Relaxed structures: HfPdAgAl

Hydrostatic pressure was applied to HfPdAgAl. The atoms and the lattice relaxed at each pressure.

HfPdAgAl (F-43m), relaxed in GAM (VASP):
{"group": "F-43m", "cell": {"a": 6.534}, "sites": [["Ag", "4d", 0.25, 0.25, 0.75], ["Al", "4b", 0, 0, 0.5], ["Hf", "4a", 0, 0, 0], ["Pd", "4c", 0.25, 0.25, 0.25]]}

HfPdAgAl (F-43m), relaxed in r2SCAN+SOC (our DFT code):
{"group": "F-43m", "cell": {"a": 6.464}, "sites": [["Ag", "4d", 0.25, 0.25, 0.75], ["Al", "4b", 0, 0, 0.5], ["Hf", "4a", 0, 0, 0], ["Pd", "4c", 0.25, 0.25, 0.25]]}

HfPdAgAl (F-43m), relaxed in HISS+SOC (our DFT code):
{"group": "F-43m", "cell": {"a": 6.469}, "sites": [["Ag", "4d", 0.25, 0.25, 0.75], ["Al", "4b", 0, 0, 0.5], ["Hf", "4a", 0, 0, 0], ["Pd", "4c", 0.25, 0.25, 0.25]]}

HfPdAgAl (F-43m), at 5 GPa, relaxed in r2SCAN (our DFT code):
{"group": "F-43m", "cell": {"a": 6.4}, "sites": [["Ag", "4d", 0.25, 0.25, 0.75], ["Al", "4b", 0, 0, 0.5], ["Hf", "4a", 0, 0, 0], ["Pd", "4c", 0.25, 0.25, 0.25]]}

HfPdAgAl (F-43m), at 5 GPa, relaxed in PBEsol (VASP):
{"group": "F-43m", "cell": {"a": 6.36}, "sites": [["Ag", "4d", 0.25, 0.25, 0.75], ["Al", "4b", 0, 0, 0.5], ["Hf", "4a", 0, 0, 0], ["Pd", "4c", 0.25, 0.25, 0.25]]}

HfPdAgAl (F-43m), at 5 GPa, relaxed in GAM (VASP):
{"group": "F-43m", "cell": {"a": 6.458}, "sites": [["Ag", "4d", 0.25, 0.25, 0.75], ["Al", "4b", 0, 0, 0.5], ["Hf", "4a", 0, 0, 0], ["Pd", "4c", 0.25, 0.25, 0.25]]}

HfPdAgAl (F-43m), at 5 GPa, relaxed in LDA (our DFT code):
{"group": "F-43m", "cell": {"a": 6.313}, "sites": [["Ag", "4d", 0.25, 0.25, 0.75], ["Al", "4b", 0, 0, 0.5], ["Hf", "4a", 0, 0, 0], ["Pd", "4c", 0.25, 0.25, 0.25]]}

HfPdAgAl (F-43m), at 5 GPa, relaxed in r2SCAN+SOC (our DFT code):
{"group": "F-43m", "cell": {"a": 6.398}, "sites": [["Ag", "4d", 0.25, 0.25, 0.75], ["Al", "4b", 0, 0, 0.5], ["Hf", "4a", 0, 0, 0], ["Pd", "4c", 0.25, 0.25, 0.25]]}

HfPdAgAl (F-43m), at 5 GPa, relaxed in HISS+SOC (our DFT code):
{"group": "F-43m", "cell": {"a": 6.402}, "sites": [["Ag", "4d", 0.25, 0.25, 0.75], ["Al", "4b", 0, 0, 0.5], ["Hf", "4a", 0, 0, 0], ["Pd", "4c", 0.25, 0.25, 0.25]]}

HfPdAgAl (F-43m), at 5 GPa, relaxed in HSE06 (our DFT code):
{"group": "F-43m", "cell": {"a": 6.412}, "sites": [["Ag", "4d", 0.25, 0.25, 0.75], ["Al", "4b", 0, 0, 0.5], ["Hf", "4a", 0, 0, 0], ["Pd", "4c", 0.25, 0.25, 0.25]]}

HfPdAgAl (F-43m), at 10 GPa, relaxed in r2SCAN (our DFT code):
{"group": "F-43m", "cell": {"a": 6.342}, "sites": [["Ag", "4d", 0.25, 0.25, 0.75], ["Al", "4b", 0, 0, 0.5], ["Hf", "4a", 0, 0, 0], ["Pd", "4c", 0.25, 0.25, 0.25]]}

HfPdAgAl (F-43m), at 10 GPa, relaxed in PBEsol (VASP):
{"group": "F-43m", "cell": {"a": 6.304}, "sites": [["Ag", "4d", 0.25, 0.25, 0.75], ["Al", "4b", 0, 0, 0.5], ["Hf", "4a", 0, 0, 0], ["Pd", "4c", 0.25, 0.25, 0.25]]}

HfPdAgAl (F-43m), at 10 GPa, relaxed in GAM (VASP):
{"group": "F-43m", "cell": {"a": 6.392}, "sites": [["Ag", "4d", 0.25, 0.25, 0.75], ["Al", "4b", 0, 0, 0.5], ["Hf", "4a", 0, 0, 0], ["Pd", "4c", 0.25, 0.25, 0.25]]}

HfPdAgAl (F-43m), at 10 GPa, relaxed in LDA (our DFT code):
{"group": "F-43m", "cell": {"a": 6.26}, "sites": [["Ag", "4d", 0.25, 0.25, 0.75], ["Al", "4b", 0, 0, 0.5], ["Hf", "4a", 0, 0, 0], ["Pd", "4c", 0.25, 0.25, 0.25]]}

HfPdAgAl (F-43m), at 10 GPa, relaxed in r2SCAN+SOC (our DFT code):
{"group": "F-43m", "cell": {"a": 6.34}, "sites": [["Ag", "4d", 0.25, 0.25, 0.75], ["Al", "4b", 0, 0, 0.5], ["Hf", "4a", 0, 0, 0], ["Pd", "4c", 0.25, 0.25, 0.25]]}

HfPdAgAl (F-43m), at 10 GPa, relaxed in HISS+SOC (our DFT code):
{"group": "F-43m", "cell": {"a": 6.344}, "sites": [["Ag", "4d", 0.25, 0.25, 0.75], ["Al", "4b", 0, 0, 0.5], ["Hf", "4a", 0, 0, 0], ["Pd", "4c", 0.25, 0.25, 0.25]]}

HfPdAgAl (F-43m), at 10 GPa, relaxed in HSE06 (our DFT code):
{"group": "F-43m", "cell": {"a": 6.352}, "sites": [["Ag", "4d", 0.25, 0.25, 0.75], ["Al", "4b", 0, 0, 0.5], ["Hf", "4a", 0, 0, 0], ["Pd", "4c", 0.25, 0.25, 0.25]]}

HfPdAgAl (F-43m), at 20 GPa, relaxed in r2SCAN (our DFT code):
{"group": "F-43m", "cell": {"a": 6.245}, "sites": [["Ag", "4d", 0.25, 0.25, 0.75], ["Al", "4b", 0, 0, 0.5], ["Hf", "4a", 0, 0, 0], ["Pd", "4c", 0.25, 0.25, 0.25]]}

HfPdAgAl (F-43m), at 20 GPa, relaxed in PBEsol (VASP):
{"group": "F-43m", "cell": {"a": 6.209}, "sites": [["Ag", "4d", 0.25, 0.25, 0.75], ["Al", "4b", 0, 0, 0.5], ["Hf", "4a", 0, 0, 0], ["Pd", "4c", 0.25, 0.25, 0.25]]}

HfPdAgAl (F-43m), at 20 GPa, relaxed in GAM (VASP):
{"group": "F-43m", "cell": {"a": 6.283}, "sites": [["Ag", "4d", 0.25, 0.25, 0.75], ["Al", "4b", 0, 0, 0.5], ["Hf", "4a", 0, 0, 0], ["Pd", "4c", 0.25, 0.25, 0.25]]}

HfPdAgAl (F-43m), at 20 GPa, relaxed in LDA (our DFT code):
{"group": "F-43m", "cell": {"a": 6.17}, "sites": [["Ag", "4d", 0.25, 0.25, 0.75], ["Al", "4b", 0, 0, 0.5], ["Hf", "4a", 0, 0, 0], ["Pd", "4c", 0.25, 0.25, 0.25]]}

HfPdAgAl (F-43m), at 20 GPa, relaxed in r2SCAN+SOC (our DFT code):
{"group": "F-43m", "cell": {"a": 6.243}, "sites": [["Ag", "4d", 0.25, 0.25, 0.75], ["Al", "4b", 0, 0, 0.5], ["Hf", "4a", 0, 0, 0], ["Pd", "4c", 0.25, 0.25, 0.25]]}

HfPdAgAl (F-43m), at 20 GPa, relaxed in HISS+SOC (our DFT code):
{"group": "F-43m", "cell": {"a": 6.247}, "sites": [["Ag", "4d", 0.25, 0.25, 0.75], ["Al", "4b", 0, 0, 0.5], ["Hf", "4a", 0, 0, 0], ["Pd", "4c", 0.25, 0.25, 0.25]]}

HfPdAgAl (F-43m), at 20 GPa, relaxed in HSE06 (our DFT code):
{"group": "F-43m", "cell": {"a": 6.253}, "sites": [["Ag", "4d", 0.25, 0.25, 0.75], ["Al", "4b", 0, 0, 0.5], ["Hf", "4a", 0, 0, 0], ["Pd", "4c", 0.25, 0.25, 0.25]]}
